Relaxed structures: MoSeTe

Biaxial strain was applied to a sheet of MoSeTe in its plane. Positive strain is tensile. Only the atoms relaxed in the strained cells.

A sheet of MoSeTe, +1% biaxial strain in its plane, relaxed in PBEsol (VASP):
3
Lattice="3.4135 0 0 -1.7068 2.9562 0 0 0 16.4901" pbc="T T F"
Te 1.707 0.985 6.523
Mo 0 1.971 8.372
Se 1.707 0.985 9.971

A sheet of MoSeTe, +2% biaxial strain in its plane, relaxed in PBEsol (VASP):
3
Lattice="3.4473 0 0 -1.7237 2.9855 0 0 0 16.4901" pbc="T T F"
Te 1.724 0.995 6.536
Mo 0 1.99 8.371
Se 1.724 0.995 9.959

A sheet of MoSeTe, +3% biaxial strain in its plane, relaxed in PBEsol (VASP):
3
Lattice="3.4811 0 0 -1.7406 3.0147 0 0 0 16.4901" pbc="T T F"
Te 1.741 1.005 6.548
Mo 0 2.01 8.37
Se 1.741 1.005 9.947
